Crystal record: Pd3Ni3GeSi2 (P-62m)

The starting structure is that of PdNiSi (P-62m), with 1/3 of the Si replaced by Ge in one ordered arrangement.

r2SCAN: meta-GGA DFT (VASP), gave the structure
HSE06: hybrid DFT (VASP), at the r2SCAN geometry
PBEsol: plane-wave DFT (VASP), relaxed for itself
PET-OMat-S: machine-learned potential, relaxed for itself

Computing times, on virtual CPUs of a shared Intel Xeon server
Method | k-points | One run
r2SCAN (VASP) | 6×6×8 | not given
r2SCAN (GPAW) | 6×6×8 | 37 min on 8 CPUs
PBEsol (VASP) | 6×6×8 | not given
OFR2 (VASP) | 6×6×8 | not given
HSE06 (VASP) | 6×6×8 | not given
PET-OMat-S | n/a | under 1 s on 1 CPU
One run is the wall time to compute the 9-atom cell from scratch, at fixed geometry with those k-points, plus any analysis of its bands, orbitals and charges, which differs between methods. HSE06 (VASP) takes its exact exchange from every second k-point along each axis.

The properties listed below are for a state with no moment on Ni. HSE06 tends to make a metal's bands too wide and its moments too large, so a GGA is often nearer to measurement. The density of states is a broadened average over interpolated bands, and can be 20% or more from the value at the Fermi level itself.

The crystal is hexagonal (P-62m). Its primitive cell in JSON:
{"lattice_angstrom": [[6.1224, 0.0, 0.0], [-3.0612, 5.3021, 0.0], [0.0, 0.0, 3.5461]], "species": ["Si", "Si", "Ni", "Ni", "Ni", "Ge", "Pd", "Pd", "Pd"], "fractional": [[0.6667, 0.3333, 0.0], [0.3333, 0.6667, 0.0], [0.7406, 0.7406, 0.0], [0.2594, 0.0, 0.0], [0.0, 0.2594, 0.0], [0.0, 0.0, 0.5], [0.408, 0.408, 0.5], [0.592, 0.0, 0.5], [0.0, 0.592, 0.5]]}

At 0 K, PET-OMat-S finds no imaginary vibration in a supercell of 72 atoms.

Property | Method and value
Formation energy (eV/atom) | r2SCAN gives −0.522, PBEsol gives −0.602, PET-OMat-S gives −0.536
Volume per atom (Å³) | r2SCAN gives 12.79, PBEsol gives 12.62, PET-OMat-S gives 13.08
Bulk modulus (GPa) | PET-OMat-S gives 173
Density of states within 0.4 eV of E_F (states/eV per atom) | r2SCAN gives 0.29, HSE06 gives 0.20, PBEsol gives 0.30

It has no band gap in r2SCAN, and the states at the Fermi level are mainly Ni d and Pd d. It has none in HSE06 either.